Relaxed structures: Mo5Ru3Ni2

In Mo5Ru3Ni2 at 10 GPa, every Ru atom was replaced by Co, Rh or Ir. Each began in the structure of Mo5Ru3Ni2, and the atoms and the lattice relaxed at 10 GPa within its symmetry.

Mo5Ru3Ni2 (Cm), at 10 GPa, relaxed in HSE12s:
{"group": "Cm", "cell": {"a": 9.777, "b": 2.655, "c": 10.218, "beta": 93.28}, "sites": [["Mo", "2a", 0.0305, 0, 0.1571], ["Mo", "2a", 0.0689, 0.5, 0.6261], ["Mo", "2a", 0.1775, 0, 0.4143], ["Mo", "2a", 0.4295, 0, 0.3759], ["Mo", "2a", 0.4659, 0.5, 0.8396], ["Ni", "2a", 0.1427, 0.5, 0.9775], ["Ni", "2a", 0.3549, 0, 0.019], ["Ru", "2a", 0.231, 0, 0.7863], ["Ru", "2a", 0.2644, 0.5, 0.209], ["Ru", "2a", 0.3348, 0.5, 0.5951]]}

Mo5Co3Ni2 (Cm), at 10 GPa, relaxed in r2SCAN:
{"group": "Cm", "cell": {"a": 9.822, "b": 2.574, "c": 9.866, "beta": 94.47}, "sites": [["Co", "2a", 0.2334, 0, 0.7851], ["Co", "2a", 0.2674, 0.5, 0.2085], ["Co", "2a", 0.3332, 0.5, 0.5966], ["Mo", "2a", 0.037, 0, 0.156], ["Mo", "2a", 0.0706, 0.5, 0.6302], ["Mo", "2a", 0.1769, 0, 0.4104], ["Mo", "2a", 0.4274, 0, 0.382], ["Mo", "2a", 0.4569, 0.5, 0.8378], ["Ni", "2a", 0.1475, 0.5, 0.9717], ["Ni", "2a", 0.3498, 0, 0.0216]]}

Mo5Co3Ni2 (Cm), at 10 GPa, relaxed in PBEsol:
{"group": "Cm", "cell": {"a": 9.739, "b": 2.568, "c": 9.846, "beta": 94.39}, "sites": [["Co", "2a", 0.2328, 0, 0.7852], ["Co", "2a", 0.2682, 0.5, 0.2091], ["Co", "2a", 0.3329, 0.5, 0.5959], ["Mo", "2a", 0.0367, 0, 0.1572], ["Mo", "2a", 0.0704, 0.5, 0.6295], ["Mo", "2a", 0.1764, 0, 0.4103], ["Mo", "2a", 0.4278, 0, 0.3825], ["Mo", "2a", 0.4573, 0.5, 0.8364], ["Ni", "2a", 0.1464, 0.5, 0.973], ["Ni", "2a", 0.351, 0, 0.0208]]}

Mo5Co3Ni2 (Cm), at 10 GPa, relaxed in r2SCAN+rVV10:
{"group": "Cm", "cell": {"a": 9.801, "b": 2.568, "c": 9.836, "beta": 94.48}, "sites": [["Co", "2a", 0.2335, 0, 0.7853], ["Co", "2a", 0.2673, 0.5, 0.2083], ["Co", "2a", 0.3332, 0.5, 0.5967], ["Mo", "2a", 0.0369, 0, 0.1558], ["Mo", "2a", 0.0706, 0.5, 0.6303], ["Mo", "2a", 0.1769, 0, 0.4104], ["Mo", "2a", 0.4274, 0, 0.382], ["Mo", "2a", 0.457, 0.5, 0.8381], ["Ni", "2a", 0.1477, 0.5, 0.9716], ["Ni", "2a", 0.3496, 0, 0.0216]]}

Mo5Co3Ni2 (Cm), at 10 GPa, relaxed in HSE06:
{"group": "Cm", "cell": {"a": 9.746, "b": 2.559, "c": 9.876, "beta": 94.55}, "sites": [["Co", "2a", 0.2316, 0, 0.7848], ["Co", "2a", 0.2685, 0.5, 0.2101], ["Co", "2a", 0.3339, 0.5, 0.5939], ["Mo", "2a", 0.0399, 0, 0.1566], ["Mo", "2a", 0.0704, 0.5, 0.6313], ["Mo", "2a", 0.1778, 0, 0.4114], ["Mo", "2a", 0.4284, 0, 0.3817], ["Mo", "2a", 0.4532, 0.5, 0.837], ["Ni", "2a", 0.1451, 0.5, 0.9706], ["Ni", "2a", 0.3511, 0, 0.0228]]}

Mo5Co3Ni2 (Cm), at 10 GPa, relaxed in HSE12s:
{"group": "Cm", "cell": {"a": 9.788, "b": 2.551, "c": 9.863, "beta": 93.3}, "sites": [["Co", "2a", 0.2406, 0, 0.781], ["Co", "2a", 0.265, 0.5, 0.2085], ["Co", "2a", 0.3294, 0.5, 0.5908], ["Mo", "2a", 0.0401, 0, 0.1549], ["Mo", "2a", 0.0634, 0.5, 0.6321], ["Mo", "2a", 0.1744, 0, 0.4115], ["Mo", "2a", 0.4249, 0, 0.3799], ["Mo", "2a", 0.4603, 0.5, 0.8464], ["Ni", "2a", 0.1515, 0.5, 0.9683], ["Ni", "2a", 0.3505, 0, 0.0266]]}

Mo5Rh3Ni2 (Cm), at 10 GPa, relaxed in r2SCAN:
{"group": "Cm", "cell": {"a": 9.936, "b": 2.656, "c": 10.253, "beta": 93.95}, "sites": [["Mo", "2a", 0.0298, 0, 0.1579], ["Mo", "2a", 0.0699, 0.5, 0.6254], ["Mo", "2a", 0.172, 0, 0.409], ["Mo", "2a", 0.4312, 0, 0.3824], ["Mo", "2a", 0.4659, 0.5, 0.8376], ["Ni", "2a", 0.1414, 0.5, 0.9812], ["Ni", "2a", 0.3576, 0, 0.0162], ["Rh", "2a", 0.2294, 0, 0.7915], ["Rh", "2a", 0.2676, 0.5, 0.2089], ["Rh", "2a", 0.3351, 0.5, 0.59]]}

Mo5Rh3Ni2 (Cm), at 10 GPa, relaxed in PBEsol:
{"group": "Cm", "cell": {"a": 9.877, "b": 2.648, "c": 10.199, "beta": 94.0}, "sites": [["Mo", "2a", 0.0305, 0, 0.1588], ["Mo", "2a", 0.0694, 0.5, 0.6251], ["Mo", "2a", 0.1714, 0, 0.409], ["Mo", "2a", 0.431, 0, 0.3825], ["Mo", "2a", 0.4659, 0.5, 0.837], ["Ni", "2a", 0.1412, 0.5, 0.9813], ["Ni", "2a", 0.3582, 0, 0.0162], ["Rh", "2a", 0.2296, 0, 0.7911], ["Rh", "2a", 0.2679, 0.5, 0.2092], ["Rh", "2a", 0.3348, 0.5, 0.5898]]}

Mo5Rh3Ni2 (Cm), at 10 GPa, relaxed in r2SCAN+rVV10:
{"group": "Cm", "cell": {"a": 9.914, "b": 2.65, "c": 10.222, "beta": 93.95}, "sites": [["Mo", "2a", 0.0298, 0, 0.1577], ["Mo", "2a", 0.0698, 0.5, 0.6254], ["Mo", "2a", 0.1719, 0, 0.409], ["Mo", "2a", 0.4311, 0, 0.3823], ["Mo", "2a", 0.4661, 0.5, 0.8379], ["Ni", "2a", 0.1417, 0.5, 0.9812], ["Ni", "2a", 0.3573, 0, 0.0162], ["Rh", "2a", 0.2296, 0, 0.7916], ["Rh", "2a", 0.2675, 0.5, 0.2087], ["Rh", "2a", 0.3351, 0.5, 0.5902]]}

Mo5Rh3Ni2 (Cm), at 10 GPa, relaxed in HSE06:
{"group": "Cm", "cell": {"a": 9.844, "b": 2.644, "c": 10.262, "beta": 93.69}, "sites": [["Mo", "2a", 0.0306, 0, 0.1587], ["Mo", "2a", 0.0709, 0.5, 0.6258], ["Mo", "2a", 0.173, 0, 0.4101], ["Mo", "2a", 0.4309, 0, 0.3821], ["Mo", "2a", 0.4647, 0.5, 0.8362], ["Ni", "2a", 0.1384, 0.5, 0.9808], ["Ni", "2a", 0.3601, 0, 0.0164], ["Rh", "2a", 0.2281, 0, 0.7904], ["Rh", "2a", 0.2674, 0.5, 0.2103], ["Rh", "2a", 0.3361, 0.5, 0.5891]]}

Mo5Rh3Ni2 (Cm), at 10 GPa, relaxed in HSE12s:
{"group": "Cm", "cell": {"a": 9.827, "b": 2.636, "c": 10.235, "beta": 93.62}, "sites": [["Mo", "2a", 0.0302, 0, 0.1579], ["Mo", "2a", 0.0711, 0.5, 0.6262], ["Mo", "2a", 0.1735, 0, 0.4103], ["Mo", "2a", 0.4315, 0, 0.3818], ["Mo", "2a", 0.4643, 0.5, 0.8368], ["Ni", "2a", 0.1385, 0.5, 0.9804], ["Ni", "2a", 0.3591, 0, 0.0168], ["Rh", "2a", 0.2281, 0, 0.7905], ["Rh", "2a", 0.267, 0.5, 0.2104], ["Rh", "2a", 0.3366, 0.5, 0.5891]]}

Mo5Ir3Ni2 (Cm), at 10 GPa, relaxed in r2SCAN:
{"group": "Cm", "cell": {"a": 9.971, "b": 2.688, "c": 10.246, "beta": 93.91}, "sites": [["Ir", "2a", 0.2287, 0, 0.7909], ["Ir", "2a", 0.2683, 0.5, 0.2091], ["Ir", "2a", 0.3348, 0.5, 0.5904], ["Mo", "2a", 0.0317, 0, 0.1582], ["Mo", "2a", 0.0683, 0.5, 0.6242], ["Mo", "2a", 0.1712, 0, 0.4091], ["Mo", "2a", 0.4293, 0, 0.3817], ["Mo", "2a", 0.4662, 0.5, 0.8389], ["Ni", "2a", 0.1431, 0.5, 0.9803], ["Ni", "2a", 0.3583, 0, 0.0172]]}

Mo5Ir3Ni2 (Cm), at 10 GPa, relaxed in PBEsol:
{"group": "Cm", "cell": {"a": 9.918, "b": 2.679, "c": 10.198, "beta": 93.95}, "sites": [["Ir", "2a", 0.2291, 0, 0.7908], ["Ir", "2a", 0.2684, 0.5, 0.2094], ["Ir", "2a", 0.3346, 0.5, 0.5901], ["Mo", "2a", 0.0318, 0, 0.159], ["Mo", "2a", 0.0681, 0.5, 0.6239], ["Mo", "2a", 0.1708, 0, 0.4092], ["Mo", "2a", 0.4298, 0, 0.3819], ["Mo", "2a", 0.4662, 0.5, 0.8382], ["Ni", "2a", 0.1426, 0.5, 0.9806], ["Ni", "2a", 0.3586, 0, 0.0172]]}

Mo5Ir3Ni2 (Cm), at 10 GPa, relaxed in r2SCAN+rVV10:
{"group": "Cm", "cell": {"a": 9.951, "b": 2.681, "c": 10.217, "beta": 93.9}, "sites": [["Ir", "2a", 0.2289, 0, 0.791], ["Ir", "2a", 0.2682, 0.5, 0.2089], ["Ir", "2a", 0.3348, 0.5, 0.5906], ["Mo", "2a", 0.0315, 0, 0.158], ["Mo", "2a", 0.0683, 0.5, 0.6242], ["Mo", "2a", 0.1711, 0, 0.4091], ["Mo", "2a", 0.4294, 0, 0.3816], ["Mo", "2a", 0.4663, 0.5, 0.8391], ["Ni", "2a", 0.1434, 0.5, 0.9803], ["Ni", "2a", 0.358, 0, 0.0172]]}

Mo5Ir3Ni2 (Cm), at 10 GPa, relaxed in HSE06:
{"group": "Cm", "cell": {"a": 9.895, "b": 2.677, "c": 10.244, "beta": 93.54}, "sites": [["Ir", "2a", 0.227, 0, 0.7891], ["Ir", "2a", 0.2679, 0.5, 0.2105], ["Ir", "2a", 0.3357, 0.5, 0.5904], ["Mo", "2a", 0.0325, 0, 0.1592], ["Mo", "2a", 0.0689, 0.5, 0.6241], ["Mo", "2a", 0.1723, 0, 0.4107], ["Mo", "2a", 0.428, 0, 0.3808], ["Mo", "2a", 0.4658, 0.5, 0.8379], ["Ni", "2a", 0.1408, 0.5, 0.9797], ["Ni", "2a", 0.3611, 0, 0.0175]]}

Mo5Ir3Ni2 (Cm), at 10 GPa, relaxed in HSE12s:
{"group": "Cm", "cell": {"a": 9.879, "b": 2.668, "c": 10.223, "beta": 93.47}, "sites": [["Ir", "2a", 0.2266, 0, 0.7891], ["Ir", "2a", 0.268, 0.5, 0.2107], ["Ir", "2a", 0.3358, 0.5, 0.5907], ["Mo", "2a", 0.0325, 0, 0.1586], ["Mo", "2a", 0.0688, 0.5, 0.6243], ["Mo", "2a", 0.1726, 0, 0.4107], ["Mo", "2a", 0.4282, 0, 0.3807], ["Mo", "2a", 0.4657, 0.5, 0.8384], ["Ni", "2a", 0.1409, 0.5, 0.9791], ["Ni", "2a", 0.3608, 0, 0.0177]]}
